Relaxed structures: BaTiSe3

A uniaxial stress strained BaTiSe3 along [0001]. Positive strain is tensile. The atoms and the rest of the lattice relaxed, so that the only stress is the imposed one.

BaTiSe3 (P63/mmc), unstable to distortion according to a learned potential, relaxed in r2SCAN (VASP):
{"group": "P6_3/mmc", "cell": {"a": 7.083, "c": 6.055}, "sites": [["Ba", "2c", "1/3", "2/3", 0.25], ["Se", "6h", 0.1681, 0.3362, 0.75], ["Ti", "2a", 0, 0, 0]]}

BaTiSe3 (P63/mmc), unstable to distortion according to a learned potential, relaxed in PBEsol (Quantum ESPRESSO):
{"group": "P6_3/mmc", "cell": {"a": 6.944, "c": 5.91}, "sites": [["Ba", "2c", "1/3", "2/3", 0.25], ["Se", "6h", 0.1718, 0.3437, 0.75], ["Ti", "2a", 0, 0, 0]]}

BaTiSe3 (P63/mmc), unstable to distortion according to a learned potential, relaxed in LDA (GPAW):
{"group": "P6_3/mmc", "cell": {"a": 6.874, "c": 5.842}, "sites": [["Ba", "2c", "1/3", "2/3", 0.25], ["Se", "6h", 0.1727, 0.3454, 0.75], ["Ti", "2a", 0, 0, 0]]}

BaTiSe3 (P63/mmc), unstable to distortion according to a learned potential, relaxed in rMS-RPBEl (VASP):
{"group": "P6_3/mmc", "cell": {"a": 7.154, "c": 6.104}, "sites": [["Ba", "2c", "1/3", "2/3", 0.25], ["Se", "6h", 0.1669, 0.3339, 0.75], ["Ti", "2a", 0, 0, 0]]}

BaTiSe3 (P63/mmc), -2% uniaxial strain along [0001], relaxed in r2SCAN (VASP):
{"group": "P6_3/mmc", "cell": {"a": 7.11, "c": 5.934}, "sites": [["Ba", "2c", "1/3", "2/3", 0.25], ["Se", "6h", 0.1686, 0.3371, 0.75], ["Ti", "2a", 0, 0, 0]]}

BaTiSe3 (P63/mmc), -2% uniaxial strain along [0001], relaxed in PBEsol (Quantum ESPRESSO):
{"group": "P6_3/mmc", "cell": {"a": 6.977, "c": 5.792}, "sites": [["Ba", "2c", "1/3", "2/3", 0.25], ["Se", "6h", 0.1721, 0.3443, 0.75], ["Ti", "2a", 0, 0, 0]]}

BaTiSe3 (P63/mmc), -2% uniaxial strain along [0001], relaxed in rMS-RPBEl (VASP):
{"group": "P6_3/mmc", "cell": {"a": 7.179, "c": 5.982}, "sites": [["Ba", "2c", "1/3", "2/3", 0.25], ["Se", "6h", 0.1674, 0.3349, 0.75], ["Ti", "2a", 0, 0, 0]]}

BaTiSe3 (P63/mmc), -1% uniaxial strain along [0001], relaxed in r2SCAN (VASP):
{"group": "P6_3/mmc", "cell": {"a": 7.096, "c": 5.995}, "sites": [["Ba", "2c", "1/3", "2/3", 0.25], ["Se", "6h", 0.1683, 0.3367, 0.75], ["Ti", "2a", 0, 0, 0]]}

BaTiSe3 (P63/mmc), -1% uniaxial strain along [0001], relaxed in PBEsol (Quantum ESPRESSO):
{"group": "P6_3/mmc", "cell": {"a": 6.96, "c": 5.851}, "sites": [["Ba", "2c", "1/3", "2/3", 0.25], ["Se", "6h", 0.172, 0.344, 0.75], ["Ti", "2a", 0, 0, 0]]}

BaTiSe3 (P63/mmc), -1% uniaxial strain along [0001], relaxed in rMS-RPBEl (VASP):
{"group": "P6_3/mmc", "cell": {"a": 7.166, "c": 6.043}, "sites": [["Ba", "2c", "1/3", "2/3", 0.25], ["Se", "6h", 0.1672, 0.3344, 0.75], ["Ti", "2a", 0, 0, 0]]}

BaTiSe3 (P63/mmc), +1% uniaxial strain along [0001], relaxed in r2SCAN (VASP):
{"group": "P6_3/mmc", "cell": {"a": 7.072, "c": 6.116}, "sites": [["Ba", "2c", "1/3", "2/3", 0.25], ["Se", "6h", 0.1678, 0.3357, 0.75], ["Ti", "2a", 0, 0, 0]]}

BaTiSe3 (P63/mmc), +1% uniaxial strain along [0001], relaxed in PBEsol (Quantum ESPRESSO):
{"group": "P6_3/mmc", "cell": {"a": 6.929, "c": 5.969}, "sites": [["Ba", "2c", "1/3", "2/3", 0.25], ["Se", "6h", 0.1717, 0.3433, 0.75], ["Ti", "2a", 0, 0, 0]]}

BaTiSe3 (P63/mmc), +1% uniaxial strain along [0001], relaxed in rMS-RPBEl (VASP):
{"group": "P6_3/mmc", "cell": {"a": 7.144, "c": 6.165}, "sites": [["Ba", "2c", "1/3", "2/3", 0.25], ["Se", "6h", 0.1666, 0.3333, 0.75], ["Ti", "2a", 0, 0, 0]]}

BaTiSe3 (P63/mmc), +2% uniaxial strain along [0001], relaxed in r2SCAN (VASP):
{"group": "P6_3/mmc", "cell": {"a": 7.062, "c": 6.176}, "sites": [["Ba", "2c", "1/3", "2/3", 0.25], ["Se", "6h", 0.1676, 0.3351, 0.75], ["Ti", "2a", 0, 0, 0]]}

BaTiSe3 (P63/mmc), +2% uniaxial strain along [0001], relaxed in PBEsol (Quantum ESPRESSO):
{"group": "P6_3/mmc", "cell": {"a": 6.916, "c": 6.028}, "sites": [["Ba", "2c", "1/3", "2/3", 0.25], ["Se", "6h", 0.1715, 0.3429, 0.75], ["Ti", "2a", 0, 0, 0]]}

BaTiSe3 (P63/mmc), +2% uniaxial strain along [0001], relaxed in LDA (GPAW):
{"group": "P6_3/mmc", "cell": {"a": 6.845, "c": 5.959}, "sites": [["Ba", "2c", "1/3", "2/3", 0.25], ["Se", "6h", 0.1723, 0.3447, 0.75], ["Ti", "2a", 0, 0, 0]]}

BaTiSe3 (P63/mmc), +2% uniaxial strain along [0001], relaxed in rMS-RPBEl (VASP):
{"group": "P6_3/mmc", "cell": {"a": 7.135, "c": 6.226}, "sites": [["Ba", "2c", "1/3", "2/3", 0.25], ["Se", "6h", 0.1663, 0.3327, 0.75], ["Ti", "2a", 0, 0, 0]]}

BaTiSe3 (P63/mmc), +2% uniaxial strain along [0001], other dimensions held, relaxed in r2SCAN (VASP):
{"group": "P6_3/mmc", "cell": {"a": 7.083, "c": 6.176}, "sites": [["Ba", "2c", "1/3", "2/3", 0.25], ["Se", "6h", 0.1672, 0.3344, 0.75], ["Ti", "2a", 0, 0, 0]]}

BaTiSe3 (P63/mmc), +2% uniaxial strain along [0001], other dimensions held, relaxed in PBEsol (Quantum ESPRESSO):
{"group": "P6_3/mmc", "cell": {"a": 6.944, "c": 6.028}, "sites": [["Ba", "2c", "1/3", "2/3", 0.25], ["Se", "6h", 0.171, 0.342, 0.75], ["Ti", "2a", 0, 0, 0]]}

BaTiSe3 (P63/mmc), +2% uniaxial strain along [0001], other dimensions held, relaxed in rMS-RPBEl (VASP):
{"group": "P6_3/mmc", "cell": {"a": 7.154, "c": 6.226}, "sites": [["Ba", "2c", "1/3", "2/3", 0.25], ["Se", "6h", 0.166, 0.332, 0.75], ["Ti", "2a", 0, 0, 0]]}
